Computed properties of Ni2GaS4 (Fd-3m)

Ni2GaS4 was modelled from Cr2GaS4 (Fd-3m) by replacing Cr by Ni.

Method
Structure relaxed by r2SCAN in our DFT code. Relaxed separately: the hybrid HSE06 (our DFT code), PBEsol (our DFT code) and the machine-learned potential MACE-MPA-0.

Computing times, on virtual CPUs of a shared AMD EPYC server
Method | k-points | One run
r2SCAN (our DFT code) | 6×6×6 | 39 s on 1 CPU
PBEsol (our DFT code) | 6×6×6 | 31 s on 1 CPU
OFR2 (VASP) | 6×6×6 | not given
r2SCAN (our DFT code, second run) | 6×6×6 | 30 s on 1 CPU
HSEsol (our DFT code) | 6×6×6 | 54 s on 8 CPUs
HSE06 (our DFT code) | 6×6×6 | 66 s on 8 CPUs
MACE-MPA-0 | n/a | under 1 s on 1 CPU
PBEsol+DMFT (w2dynamics) | 6×6×6 | not given
One run is the wall time to compute the 14-atom cell from scratch, at fixed geometry with those k-points, plus any analysis of its bands, orbitals and charges, which differs between methods. DMFT's k-points and times are for primitive cells, which can have fewer atoms, and one run covers its bands and all the iterations of its loop.

The properties listed below are for a state with no moment on Ni. The formation energy's elemental references include the S8 molecule. HSE06 tends to make a metal's bands too wide and its moments too large, so a GGA is often nearer to measurement. The density of states is a broadened average over interpolated bands, and can be 20% or more from the value at the Fermi level itself.

Structure
Cubic, Fd-3m (No. 227, origin choice 1), with a = 9.730 Å
S 32e (0.113, 0.113, 0.387)
Ni 16d (0.125, 0.125, 0.625)
Ga 8a (0, 0, 0)

Stability
At 0 K, PBEsol finds no imaginary vibration at the zone centre, though the hybrid HSEsol in our DFT code finds it unstable, with imaginary vibration at the zone centre (down to 352i cm⁻¹).

Properties
Property | Method and value
Formation energy (eV/atom) | r2SCAN gives −0.504, HSE06 gives −0.384, PBEsol gives −0.470, MACE-MPA-0 gives −0.389
Volume per atom (Å³) | r2SCAN gives 16.45, HSE06 gives 16.37, PBEsol gives 16.06, MACE-MPA-0 gives 16.99
Bulk modulus (GPa) | r2SCAN gives 105, PBEsol gives 107, MACE-MPA-0 gives 88
Density of states within 0.4 eV of E_F (states/eV per atom) | r2SCAN gives 0.71, HSE06 gives 0.59, PBEsol gives 0.66
Shear modulus (GPa) | r2SCAN gives 33, PBEsol gives 33, MACE-MPA-0 gives 35
Debye temperature from elasticity (K) | r2SCAN gives 357, PBEsol gives 353, MACE-MPA-0 gives 364
Highest phonon at Γ (cm⁻¹) | PBEsol gives 370, MACE-MPA-0 gives 332

It has no band gap in r2SCAN, and the states at the Fermi level are mainly Ni d and S p. It has none in HSEsol or HSE06 either. The hybrid HSE06 in the program VASP has no result, as it failed a test of convergence. Dynamical mean-field theory (PBEsol+DMFT in w2dynamics; U = 8.5 eV and J = 0.93 eV on Ni d; a static U of 3 eV on S p) describes the paramagnet at 600 K. Such results depend on U and J, and some true Mott insulators stay metals. The paramagnet is a metal whose quasiparticles are damped, so its mass enhancement is rough. It has a mass enhancement of 1.9 and no large unscreened d moment.